Magnetic moments of Ba3SrMn4F16 (Cm)

The starting structure is that of Ba3SrMg4F16 (Cm), with Mg replaced by Mn.

VASP relaxed the atoms and the lattice in PBE+U, with PBE PAW potentials (F, Mn_pv, Sr_sv, Ba_sv_GW), a 520 eV cutoff, Gaussian smearing of 0.05 eV, U = 3.9 eV on Mn d and 5×5×5 k-points along the computed cell's own vectors. r2SCAN was run once at that geometry, with no U, from the same starting spins. The spins are collinear and spin–orbit coupling is left out, so no moment has an orbital part. An atom's moment is the part within a sphere round it, so the atoms' moments needn't add up to the cell's. In a test, such moments on V to Ni lay typically 0.2 to 0.4 μB from measured ordered moments. In a test, a search of spin orders like the one below ended with antiparallel spins for three in four known antiferromagnets, and with parallel ones for seven in eight ferromagnets.

Computing times, on virtual CPUs of a shared Intel Xeon server
Method | k-points | Work | Runs | Total CPU time
PBE+U (VASP) | 5×5×5 | 1 cell of 24 atoms, relaxed | 6 | 17 h
r2SCAN (VASP) | 5×5×5 | 1 cell of 24 atoms, fixed geometry | 1 | 5.6 h
A total includes any relaxation, mostly from another method's geometry, and further runs for band edges, spin states, other properties or references, whose cells and meshes can differ.

The PBE+U formation energy is against the pure elements, each relaxed by the same method but with no U on Mn. It includes the fitted corrections of Wang et al. (2021) that the Materials Project uses: −0.462 eV for each F and −1.668 eV for each Mn. In a test on known compounds, such values lay typically 0.05 eV per atom from measured enthalpies, and over 0.18 in one case of ten. It doesn't show whether the crystal is stable against other compounds.

The crystal is monoclinic (Cm). Its 24-atom cell in extended XYZ format, in Å:
24
Lattice="0 -4.2381 0 -9.7433 2.1191 -0.121 -2.3852 2.1191 -9.5434" pbc="T T T"
F -7.708 2.119 -6.818
F -1.602 0 -2.157
F -5.508 -2.119 -1.34
F -1.824 -2.119 -5.972
F -4.743 2.119 -7.462
F -8.498 2.119 -2.656
F -11.752 0 -9.107
F -5.742 -2.119 -4.33
F -4.152 0 -9.47
F -8.057 0 -4.596
F -7.56 0 -0.624
F -4.014 0 -5.429
F -3.808 0 -0.168
F -10 2.119 -4.897
F -9.202 0 -8.264
F -3.155 -2.119 -3.484
Mn -1.632 0 -0.037
Mn -7.815 2.119 -4.702
Mn -7.555 -2.119 -0.799
Mn -3.903 -2.119 -5.544
Sr -10.442 0 -3.538
Ba -4.601 0 -2.655
Ba -10.632 2.119 -7.465
Ba -6.602 0 -8.098

Spin moments in μB, in the same order of atoms:
PBE+U: 0.02 0.02 −0.02 −0.02 −0.01 0.00 0.00 0.00 0.04 0.04 −0.04 −0.04 0.02 0.02 −0.02 −0.02 4.67 4.67 −4.67 −4.67 0.00 0.00 0.00 0.00
r2SCAN: 0.03 0.03 −0.03 −0.03 −0.01 −0.01 0.01 0.01 0.06 0.06 −0.06 −0.06 0.02 0.02 −0.02 −0.02 4.62 4.62 −4.62 −4.62 0.00 0.00 0.00 0.00

Net spin moment of the 24-atom cell: PBE+U gives 0.00 μB, r2SCAN gives 0.00 μB
Formation energy: PBE+U gives −3.583 eV/atom
Volume: PBE+U gives 16.37 Å³ per atom

In PBE+U the state given has antiparallel spins that cancel, and a gap at the computed k-points. Its spins started with sizes of 5 μB on Mn. The crystal was first relaxed from a start with parallel spins, and two other patterns of signs were then tried at that geometry. The lower lay 5 meV per atom of Mn below the first state, so it was relaxed in its turn and is the one given. The first had parallel spins, with a net moment of 20.00 μB for this cell. So small a difference leaves the true order open. The relaxation kept the symmetry of the atoms and their starting spins. Any distortions of under 0.02 Å were then averaged out.